Relaxed structures: MoP2

Films of MoP2 with (100) faces were cut to different thicknesses. Each has the bulk's composition, and bare surfaces. The in-plane lattice was held at the bulk's, and all atoms relaxed.

The (100) surface of MoP2 (C2/m), 3.7 Å film, relaxed in PBEsol (GPAW):
6
Lattice="7.4523 0 0 0 3.128 0 0 0 15.1699" pbc="T T F"
P 4.706 1.564 6.658
P 0.455 0 6.802
Mo 2.89 0 7.034
Mo 6.622 1.564 8.136
P 1.605 1.564 8.368
P 4.807 0 8.512

The (100) surface of MoP2 (C2/m), 7.4 Å film, relaxed in PBEsol (GPAW):
12
Lattice="7.4523 0 0 0 3.128 0 0 0 18.8545" pbc="T T F"
P 4.674 1.564 6.645
P 0.425 0 6.803
Mo 2.883 0 6.972
Mo 6.635 1.564 8.233
P 1.686 1.564 8.359
P 4.6 0 8.691
P 6.973 0 10.163
P 2.435 1.564 10.495
Mo 4.938 1.564 10.622
Mo 1.238 0 11.883
P 3.696 0 12.052
P 6.899 1.564 12.21

The (100) surface of MoP2 (C2/m), 11.1 Å film, relaxed in PBEsol (GPAW):
18
Lattice="7.4523 0 0 0 3.128 0 0 0 22.5391" pbc="T T F"
P 4.668 1.564 6.625
P 0.417 0 6.791
Mo 2.876 0 6.969
Mo 6.642 1.564 8.244
P 1.677 1.564 8.354
P 4.606 0 8.656
P 6.953 0 10.151
P 2.437 1.564 10.457
Mo 4.911 1.564 10.595
Mo 1.27 0 11.944
P 3.744 0 12.082
P 6.68 1.564 12.388
P 1.575 1.564 13.883
P 4.504 0 14.185
Mo 6.991 0 14.295
Mo 3.305 1.564 15.571
P 5.764 1.564 15.748
P 1.512 0 15.914

The (100) surface of MoP2 (C2/m), 14.7 Å film, relaxed in PBEsol (GPAW):
24
Lattice="7.4523 0 0 0 3.128 0 0 0 26.2238" pbc="T T F"
P 4.676 1.564 6.625
P 0.423 0 6.787
Mo 2.883 0 6.967
Mo 6.645 1.564 8.244
P 1.678 1.564 8.344
P 4.609 0 8.656
P 6.957 0 10.145
P 2.438 1.564 10.446
Mo 4.908 1.564 10.596
Mo 1.275 0 11.948
P 3.736 0 12.076
P 6.694 1.564 12.354
P 1.547 1.564 13.869
P 4.505 0 14.148
Mo 6.966 0 14.275
Mo 3.333 1.564 15.628
P 5.803 1.564 15.778
P 1.284 0 16.079
P 3.632 0 17.568
P 6.563 1.564 17.88
Mo 1.596 1.564 17.98
Mo 5.358 0 19.256
P 0.366 0 19.437
P 3.565 1.564 19.598
